Relaxed structures: HfSiC2

In HfSiC2, every Hf atom was replaced by Ti, Zr or Nb. Each began in the structure of HfSiC2, and the atoms and the lattice relaxed within its symmetry.

HfSiC2 (Pmc21), relaxed in r2SCAN50 (VASP):
{"group": "Pmc2_1", "cell": {"a": 3.325, "b": 6.114, "c": 4.863}, "sites": [["C", "2a", 0, 0.3166, 0.0794], ["C", "2b", 0.5, 0.1256, 0.6265], ["Hf", "2a", 0, 0.3208, 0.5399], ["Si", "2b", 0.5, 0.1579, 0.0043]]}

TiSiC2 (Pmc21), relaxed in PBEsol (VASP):
{"group": "Pmc2_1", "cell": {"a": 3.256, "b": 5.97, "c": 4.553}, "sites": [["C", "2a", 0, 0.3233, 0.0814], ["C", "2b", 0.5, 0.138, 0.6008], ["Si", "2b", 0.5, 0.1666, 0.0173], ["Ti", "2a", 0, 0.3275, 0.5505]]}

TiSiC2 (Pmc21), relaxed in r2SCAN50 (VASP):
{"group": "Pmc2_1", "cell": {"a": 3.206, "b": 5.806, "c": 4.785}, "sites": [["C", "2a", 0, 0.3211, 0.0966], ["C", "2b", 0.5, 0.141, 0.6183], ["Si", "2b", 0.5, 0.1623, 0.0045], ["Ti", "2a", 0, 0.3279, 0.5306]]}

ZrSiC2 (Pmc21), relaxed in r2SCAN (VASP):
{"group": "Pmc2_1", "cell": {"a": 3.35, "b": 6.209, "c": 4.981}, "sites": [["C", "2a", 0, 0.3149, 0.0769], ["C", "2b", 0.5, 0.1212, 0.6315], ["Si", "2b", 0.5, 0.1596, 0.0036], ["Zr", "2a", 0, 0.3202, 0.538]]}

ZrSiC2 (Pmc21), relaxed in PBEsol (VASP):
{"group": "Pmc2_1", "cell": {"a": 3.339, "b": 6.243, "c": 4.881}, "sites": [["C", "2a", 0, 0.3169, 0.0742], ["C", "2b", 0.5, 0.1208, 0.6256], ["Si", "2b", 0.5, 0.1621, 0.0074], ["Zr", "2a", 0, 0.3211, 0.5428]]}

TiSiC2 (Pmc21), held on the lattice of HfSiC2, relaxed in r2SCAN (VASP):
{"group": "Pmc2_1", "cell": {"a": 3.339, "b": 6.154, "c": 4.932}, "sites": [["C", "2a", 0, 0.3187, 0.0966], ["C", "2b", 0.5, 0.1393, 0.6187], ["Si", "2b", 0.5, 0.1601, 0.0035], ["Ti", "2a", 0, 0.3269, 0.5313]]}

TiSiC2 (Pmc21), held on the lattice of HfSiC2, relaxed in PBEsol (VASP):
{"group": "Pmc2_1", "cell": {"a": 3.335, "b": 6.204, "c": 4.828}, "sites": [["C", "2a", 0, 0.3206, 0.0926], ["C", "2b", 0.5, 0.139, 0.6117], ["Si", "2b", 0.5, 0.1619, 0.0076], ["Ti", "2a", 0, 0.3274, 0.538]]}
